Relaxed structures: Ni2AgIn

In Ni2AgIn, one In atom in 9 (9-fold site) was replaced by Mg or Zn. All runs used one cell of 36 atoms, in which the atoms and the lattice relaxed.

Ni2AgIn (P-6m2), relaxed in HISS:
{"group": "P-6m2", "cell": {"a": 5.041, "c": 8.915}, "sites": [["Ag", "1c", "1/3", "2/3", 0], ["Ag", "1d", "1/3", "2/3", 0.5], ["Ag", "1e", "2/3", "1/3", 0], ["In", "1f", "2/3", "1/3", 0.5], ["In", "2g", 0, 0, 0.2211], ["Ni", "6n", 0.5009, 0.0019, 0.2547]]}

Mg substituting for In (9-fold site) in Ni2AgIn (P-6m2), 1 in 9, relaxed in r2SCAN:
{"group": "P-62m", "cell": {"a": 8.74, "c": 8.864}, "sites": [["Ag", "1a", 0, 0, 0], ["Ag", "2c", "1/3", "2/3", 0], ["Ag", "3f", 0, 0.3372, 0], ["Ag", "3g", 0, 0.3248, 0.5], ["In", "2d", "1/3", "2/3", 0.5], ["In", "6i", 0, 0.6668, 0.225], ["Mg", "1b", 0, 0, 0.5], ["Ni", "6i", 0, 0.1656, 0.249], ["Ni", "12l", 0.1665, 0.4996, 0.2543]]}

Mg substituting for In (9-fold site) in Ni2AgIn (P-6m2), 1 in 9, relaxed in PBEsol:
{"group": "P-62m", "cell": {"a": 8.695, "c": 8.795}, "sites": [["Ag", "1a", 0, 0, 0], ["Ag", "2c", "1/3", "2/3", 0], ["Ag", "3f", 0, 0.3369, 0], ["Ag", "3g", 0, 0.3259, 0.5], ["In", "2d", "1/3", "2/3", 0.5], ["In", "6i", 0, 0.6668, 0.2238], ["Mg", "1b", 0, 0, 0.5], ["Ni", "6i", 0, 0.1659, 0.2487], ["Ni", "12l", 0.1664, 0.4995, 0.2537]]}

Mg substituting for In (9-fold site) in Ni2AgIn (P-6m2), 1 in 9, relaxed in HSE06:
{"group": "P-62m", "cell": {"a": 8.762, "c": 8.919}, "sites": [["Ag", "1a", 0, 0, 0], ["Ag", "2c", "1/3", "2/3", 0], ["Ag", "3f", 0, 0.337, 0], ["Ag", "3g", 0, 0.3245, 0.5], ["In", "2d", "1/3", "2/3", 0.5], ["In", "6i", 0, 0.6668, 0.2259], ["Mg", "1b", 0, 0, 0.5], ["Ni", "6i", 0, 0.1653, 0.25], ["Ni", "12l", 0.1671, 0.5, 0.2554]]}

Mg substituting for In (9-fold site) in Ni2AgIn (P-6m2), 1 in 9, relaxed in HISS:
{"group": "P-62m", "cell": {"a": 8.727, "c": 8.908}, "sites": [["Ag", "1a", 0, 0, 0], ["Ag", "2c", "1/3", "2/3", 0], ["Ag", "3f", 0, 0.3374, 0], ["Ag", "3g", 0, 0.3248, 0.5], ["In", "2d", "1/3", "2/3", 0.5], ["In", "6i", 0, 0.6667, 0.2256], ["Mg", "1b", 0, 0, 0.5], ["Ni", "6i", 0, 0.1652, 0.2504], ["Ni", "12l", 0.1674, 0.5003, 0.2561]]}

Zn substituting for In (9-fold site) in Ni2AgIn (P-6m2), 1 in 9, relaxed in r2SCAN:
{"group": "P-62m", "cell": {"a": 8.739, "c": 8.805}, "sites": [["Ag", "1a", 0, 0, 0], ["Ag", "2c", "1/3", "2/3", 0], ["Ag", "3f", 0, 0.3295, 0], ["Ag", "3g", 0, 0.3242, 0.5], ["In", "2d", "1/3", "2/3", 0.5], ["In", "6i", 0, 0.6669, 0.2263], ["Ni", "6i", 0, 0.1623, 0.2568], ["Ni", "12l", 0.1661, 0.4991, 0.2532], ["Zn", "1b", 0, 0, 0.5]]}

Zn substituting for In (9-fold site) in Ni2AgIn (P-6m2), 1 in 9, relaxed in PBEsol:
{"group": "P-62m", "cell": {"a": 8.662, "c": 8.768}, "sites": [["Ag", "1a", 0, 0, 0], ["Ag", "2c", "1/3", "2/3", 0], ["Ag", "3f", 0, 0.3295, 0], ["Ag", "3g", 0, 0.325, 0.5], ["In", "2d", "1/3", "2/3", 0.5], ["In", "6i", 0, 0.6669, 0.2094], ["Ni", "6i", 0, 0.1629, 0.2573], ["Ni", "12l", 0.1658, 0.4988, 0.2534], ["Zn", "1b", 0, 0, 0.5]]}

Zn substituting for In (9-fold site) in Ni2AgIn (P-6m2), 1 in 9, relaxed in HSE06:
{"group": "P-62m", "cell": {"a": 8.757, "c": 8.872}, "sites": [["Ag", "1a", 0, 0, 0], ["Ag", "2c", "1/3", "2/3", 0], ["Ag", "3f", 0, 0.3309, 0], ["Ag", "3g", 0, 0.3234, 0.5], ["In", "2d", "1/3", "2/3", 0.5], ["In", "6i", 0, 0.6668, 0.2256], ["Ni", "6i", 0, 0.1624, 0.2562], ["Ni", "12l", 0.1667, 0.4997, 0.2545], ["Zn", "1b", 0, 0, 0.5]]}

Zn substituting for In (9-fold site) in Ni2AgIn (P-6m2), 1 in 9, relaxed in HISS:
{"group": "P-62m", "cell": {"a": 8.724, "c": 8.858}, "sites": [["Ag", "1a", 0, 0, 0], ["Ag", "2c", "1/3", "2/3", 0], ["Ag", "3f", 0, 0.3312, 0], ["Ag", "3g", 0, 0.323, 0.5], ["In", "2d", "1/3", "2/3", 0.5], ["In", "6i", 0, 0.6668, 0.2266], ["Ni", "6i", 0, 0.1623, 0.2564], ["Ni", "12l", 0.167, 0.5, 0.2553], ["Zn", "1b", 0, 0, 0.5]]}
